Relaxed structures: Sn3Si5Ge8

One point defect at a time was put into Sn3Si5Ge8: Ge vacancy (site 5 of 8); Sn vacancy (site 2 of 3). The perfect cell has 32 atoms. Its lattice was held, and the atoms relaxed.

Sn3Si5Ge8 (P1), relaxed in PBE (GPAW):
32
Lattice="6.815 2.0584 0.004 0 8.2338 0 -2.4699 -4.1169 14.0816" pbc="T T T"
Ge 2.384 4.117 0.286
Ge 2.384 8.234 0.286
Sn 3.085 2.059 1.747
Sn 3.085 6.176 1.747
Ge 5.726 2.057 2.175
Ge 5.726 6.174 2.175
Si -0.606 2.058 3.462
Si -0.606 6.175 3.462
Ge 1.758 2.057 4.048
Ge 1.758 6.174 4.048
Si 2.449 0 5.207
Si 2.449 4.117 5.207
Ge 4.855 4.118 5.506
Ge 4.855 8.235 5.506
Sn 5.566 2.06 6.999
Sn 5.566 6.177 6.999
Ge 1.365 0.001 7.352
Ge 1.365 4.118 7.352
Sn 1.91 2.06 8.87
Sn 1.91 6.177 8.87
Ge 4.488 2.056 9.464
Ge 4.488 6.173 9.464
Si -1.821 -2.06 10.725
Si -1.821 2.057 10.725
Ge 0.577 -2.059 11.166
Ge 0.577 2.057 11.166
Si 1.24 0 12.347
Si 1.24 4.117 12.347
Ge 3.666 0 12.812
Ge 3.666 4.117 12.812
Si 4.314 -2.058 14.042
Si 4.314 2.059 14.042

A neutral Ge vacancy (site 5 of 8) in Sn3Si5Ge8 (P1), 32-atom cell, relaxed in PBE (GPAW):
31
Lattice="6.815 2.0584 0.004 0 8.2338 0 -2.4699 -4.1169 14.0816" pbc="T T T"
Si 0.006 8.191 0.005
Ge 2.442 7.859 0.519
Ge 2.389 4.559 0.595
Sn 2.946 2.08 1.601
Sn 5.142 6.204 2.022
Ge 5.582 2.055 2.139
Si 6.055 4.086 3.428
Si 6.11 8.274 3.414
Ge 1.772 6.123 3.652
Ge 1.64 2.062 3.954
Si 2.338 -0.061 5.017
Si 2.334 4.142 5.08
Ge 4.749 8.265 5.439
Ge 4.731 4.069 5.466
Sn 5.487 2.043 7.034
Sn 5.457 6.176 6.961
Ge 1.3 -0.06 7.241
Ge 1.26 4.158 7.276
Sn 1.837 2.046 8.817
Sn 1.821 6.178 8.939
Ge 4.411 2.057 9.495
Ge 4.432 6.174 9.453
Si -1.88 -2.068 10.74
Si -1.865 2.068 10.73
Ge 0.543 2.043 11.186
Ge 0.494 -2.04 11.316
Si 1.167 4.081 12.442
Si 1.181 0.047 12.518
Ge 3.609 4.129 12.805
Ge 3.672 -0.007 12.859
Si 4.316 2.105 14.024

A neutral Sn vacancy (site 2 of 3) in Sn3Si5Ge8 (P1), 32-atom cell, spin-polarized, relaxed in PBE (GPAW):
31
Lattice="6.815 2.0584 0.004 0 8.2338 0 -2.4699 -4.1169 14.0816" pbc="T T T"
Si 0.007 4.18 0.088
Ge 2.433 7.899 0.489
Ge 2.443 4.658 0.674
Sn 3.036 2.103 1.618
Ge 5.384 6.142 2.086
Ge 5.674 2.038 2.151
Si 6.204 8.15 3.331
Si 6.182 4.135 3.391
Ge 1.868 6.065 3.626
Ge 1.749 2.03 3.973
Si 2.466 -0.107 4.987
Si 2.449 4.114 5.088
Ge 4.855 4.084 5.443
Ge 4.88 8.217 5.4
Sn 5.586 2.027 7
Sn 5.555 6.166 7.004
Ge 1.401 -0.084 7.211
Ge 1.361 4.167 7.287
Sn 1.912 2.027 8.818
Sn 1.897 6.194 8.975
Ge 4.497 2.057 9.477
Ge 4.509 6.182 9.504
Si -1.812 -2.041 10.782
Si -1.813 2.053 10.767
Ge 0.603 2.057 11.193
Ge 0.565 -1.999 11.366
Si 1.217 4.094 12.455
Si 1.246 0.105 12.582
Ge 3.732 0.051 12.904
Ge 3.654 4.114 12.855
Si -2.439 4.101 14.068
